Relaxed structures: Pd2B

The amount of Ni in Pd2B was varied, by putting it in place of one Pd atom in cells of 24, 12 and 6 atoms. In each cell the atoms and the lattice relaxed.

Pd2B (Pnnm), relaxed in optB86b-vdW (VASP):
{"group": "Pnnm", "cell": {"a": 4.71, "b": 5.145, "c": 3.137}, "sites": [["B", "2a", 0, 0, 0], ["Pd", "4g", 0.2485, 0.8446, 0.5]]}

Pd2B (Pnnm), relaxed in HSE12s (our DFT code):
{"group": "Pnnm", "cell": {"a": 4.694, "b": 5.147, "c": 3.1}, "sites": [["B", "2a", 0, 0, 0], ["Pd", "4g", 0.2447, 0.8431, 0.5]]}

Ni substituting for Pd in Pd2B (Pnnm), 6.25% Ni, relaxed in r2SCAN (our DFT code):
24
Lattice="4.664 5.0823 0 4.717 -5.1321 0 4.6905 -0.0249 -6.2645" pbc="T T T"
B 6.972 2.466 -4.761
Pd 8.275 -4.326 -4.703
B 7.048 -2.575 -4.69
Pd 10.53 -0.874 -4.702
Pd 5.863 -0.799 -4.709
Pd 8.216 0.738 -4.721
Pd 8.154 3.295 -3.176
Pd 5.886 -3.388 -3.128
Pd 8.181 -1.812 -3.089
B 9.369 -0.067 -3.136
B 4.679 -0.042 -3.129
Pd 5.86 1.719 -3.137
Pd 5.839 -0.849 -1.563
Pd 8.248 0.782 -1.562
B 7.021 2.533 -1.575
Pd 5.836 4.308 -1.556
B 6.999 -2.641 -1.504
Pd 3.525 0.763 -1.544
B 4.775 -5.04 0
Ni 5.94 -3.367 0
Pd 3.575 -1.841 0
B 4.705 -0.031 0
Pd 5.861 1.751 0
Pd 3.458 3.368 0

Ni substituting for Pd in Pd2B (Pnnm), 6.25% Ni, relaxed in PBEsol (our DFT code):
24
Lattice="4.6612 5.0286 0 4.71 -5.074 0 4.6856 -0.0227 -6.2024" pbc="T T T"
Pd 8.248 -4.28 -4.653
Pd 10.533 -0.858 -4.655
Pd 5.864 -0.782 -4.664
Pd 8.198 0.728 -4.675
B 6.969 2.441 -4.71
B 7.041 -2.54 -4.644
Pd 5.868 -3.341 -3.098
Pd 8.183 -1.792 -3.058
B 9.362 -0.061 -3.106
B 4.676 -0.038 -3.097
Pd 5.844 1.71 -3.104
Pd 8.158 3.259 -3.144
B 7.016 2.512 -1.558
B 6.994 -2.61 -1.492
Pd 5.847 -0.835 -1.547
Pd 3.512 0.751 -1.527
Pd 8.224 0.771 -1.549
Pd 5.84 4.27 -1.539
B 4.752 -4.99 0
Ni 5.919 -3.332 0
Pd 3.582 -1.821 0
B 4.704 -0.029 0
Pd 5.847 1.739 0
Pd 3.469 3.325 0

Ni substituting for Pd in Pd2B (Pnnm), 6.25% Ni, relaxed in HSE06 (our DFT code):
24
Lattice="4.6684 5.0866 0 4.7164 -5.1318 0 4.6924 -0.0226 -6.1911" pbc="T T T"
Pd 5.863 -0.803 -4.653
Pd 8.216 0.746 -4.663
B 6.976 2.474 -4.706
Pd 8.277 -4.323 -4.649
B 7.051 -2.574 -4.635
Pd 10.537 -0.866 -4.649
Pd 5.888 -3.387 -3.089
Pd 8.185 -1.803 -3.057
B 9.375 -0.061 -3.099
B 4.683 -0.039 -3.092
Pd 5.864 1.722 -3.102
Pd 8.161 3.306 -3.134
B 7.027 2.535 -1.556
B 7 -2.636 -1.485
Pd 5.845 -0.844 -1.542
Pd 3.524 0.769 -1.528
Pd 8.253 0.787 -1.542
Pd 5.839 4.306 -1.538
B 4.77 -5.049 0
Ni 5.939 -3.373 0
Pd 3.567 -1.827 0
B 4.703 -0.026 0
Pd 5.866 1.749 0
Pd 3.464 3.361 0

Ni substituting for Pd in Pd2B (Pnnm), 6.25% Ni, relaxed in HSE12s (our DFT code):
24
Lattice="4.6488 5.0984 0 4.696 -5.1432 0 4.6724 -0.0224 -6.1696" pbc="T T T"
B 6.942 2.48 -4.693
Pd 8.245 -4.331 -4.635
B 7.022 -2.581 -4.618
Pd 10.492 -0.866 -4.633
Pd 5.837 -0.808 -4.635
Pd 8.182 0.751 -4.646
Pd 5.864 -3.396 -3.077
B 9.334 -0.061 -3.088
B 4.662 -0.039 -3.081
Pd 5.84 1.725 -3.093
Pd 8.125 3.316 -3.123
Pd 8.149 -1.805 -3.046
B 6.998 2.54 -1.551
B 6.966 -2.641 -1.477
Pd 5.82 -0.843 -1.537
Pd 3.51 0.774 -1.523
Pd 8.222 0.79 -1.535
Pd 5.814 4.312 -1.534
B 4.753 -5.063 0
Ni 5.913 -3.382 0
Pd 3.549 -1.826 0
B 4.682 -0.023 0
Pd 5.843 1.751 0
Pd 3.448 3.367 0

Ni substituting for Pd in Pd2B (Pnnm), 12.5% Ni, relaxed in r2SCAN (our DFT code):
12
Lattice="-4.6715 0.0514 3.1205 4.6715 -0.0514 3.1205 -0.0549 5.0744 3.1205" pbc="T T T"
Pd -1.139 0.821 1.569
Pd 1.135 1.727 3.121
Pd -1.249 3.385 3.121
B -2.414 2.527 4.635
Pd -1.139 0.821 4.672
B 2.258 2.476 4.727
Pd 1.108 4.274 4.673
B 0.061 0.1 6.241
Ni 1.205 1.759 6.241
Pd -1.193 3.258 6.241
B -0.071 5.024 6.241
Pd 1.108 4.274 7.809

Ni substituting for Pd in Pd2B (Pnnm), 12.5% Ni, relaxed in PBEsol (our DFT code):
12
Lattice="-4.6678 0.0464 3.0917 4.6678 -0.0464 3.0917 -0.05 5.0185 3.0917" pbc="T T T"
Pd -1.15 0.805 1.559
Pd 1.13 1.714 3.092
Pd -1.234 3.343 3.092
Pd -1.15 0.805 4.625
B -2.405 2.5 4.595
Pd 1.121 4.233 4.628
B 2.263 2.454 4.68
B 0.051 0.094 6.183
Ni 1.193 1.744 6.183
Pd -1.179 3.217 6.183
B -0.061 4.97 6.183
Pd 1.121 4.233 7.739

Ni substituting for Pd in Pd2B (Pnnm), 12.5% Ni, relaxed in HSE06 (our DFT code):
12
Lattice="-4.6695 0.0473 3.0835 4.6695 -0.0473 3.0835 -0.0503 5.0835 3.0835" pbc="T T T"
Pd -1.137 0.825 1.548
Pd 1.141 1.728 3.084
Pd -1.245 3.385 3.084
Pd -1.137 0.825 4.619
B -2.409 2.531 4.579
Pd 1.113 4.281 4.62
B 2.26 2.484 4.671
B 0.058 0.09 6.167
Ni 1.205 1.752 6.167
Pd -1.195 3.279 6.167
B -0.067 5.039 6.167
Pd 1.113 4.281 7.714

Ni substituting for Pd in Pd2B (Pnnm), 12.5% Ni, relaxed in HSE12s (our DFT code):
12
Lattice="-4.6388 0.0462 3.0699 4.6388 -0.0462 3.0699 -0.0485 5.1077 3.0699" pbc="T T T"
Pd -1.131 0.829 1.54
Pd 1.133 1.736 3.07
Pd -1.233 3.399 3.07
Pd -1.131 0.829 4.6
B -2.395 2.542 4.557
Pd 1.11 4.302 4.6
B 2.244 2.496 4.653
B 0.062 0.091 6.14
Ni 1.193 1.762 6.14
Pd -1.185 3.295 6.14
B -0.067 5.063 6.14
Pd 1.11 4.302 7.68

Ni substituting for Pd in Pd2B (Pnnm), 25% Ni, relaxed in r2SCAN (our DFT code):
6
Lattice="0 0 3.1045 4.6377 -0.124 0 -0.1328 4.9847 0" pbc="T T T"
B 0.053 0.035 0
Ni 1.114 1.707 0
Pd 3.355 3.144 0
Pd 3.55 0.736 1.552
B 2.141 2.346 1.552
Pd 1.05 4.183 1.552

Ni substituting for Pd in Pd2B (Pnnm), 25% Ni, relaxed in PBEsol (our DFT code):
6
Lattice="0 0 3.0789 4.6296 -0.1126 0 -0.1215 4.9374 0" pbc="T T T"
B 0.049 0.034 0
Ni 1.109 1.698 0
Pd 3.368 3.12 0
Pd 3.528 0.727 1.539
B 2.151 2.334 1.539
Pd 1.065 4.15 1.539

Ni substituting for Pd in Pd2B (Pnnm), 25% Ni, relaxed in optB86b-vdW (VASP):
6
Lattice="0 0 3.1006 4.6354 -0.1145 0 -0.122 5.0013 0" pbc="T T T"
B 0.05 0.035 0
Ni 1.105 1.72 0
Pd 3.379 3.158 0
Pd 3.528 0.737 1.55
B 2.15 2.365 1.55
Pd 1.071 4.202 1.55

Ni substituting for Pd in Pd2B (Pnnm), 25% Ni, relaxed in HSE06 (our DFT code):
6
Lattice="0 0 3.0662 4.6223 -0.1143 0 -0.1212 5.0101 0" pbc="T T T"
B 0.048 0.036 0
Ni 1.121 1.704 0
Pd 3.353 3.176 0
Pd 3.532 0.75 1.533
B 2.143 2.37 1.533
Pd 1.056 4.205 1.533

Ni substituting for Pd in Pd2B (Pnnm), 25% Ni, relaxed in HSE12s (our DFT code):
6
Lattice="0 0 3.0538 4.5983 -0.1151 0 -0.121 5.0237 0" pbc="T T T"
B 0.049 0.036 0
Ni 1.114 1.706 0
Pd 3.335 3.185 0
Pd 3.516 0.754 1.527
B 2.127 2.375 1.527
Pd 1.051 4.216 1.527
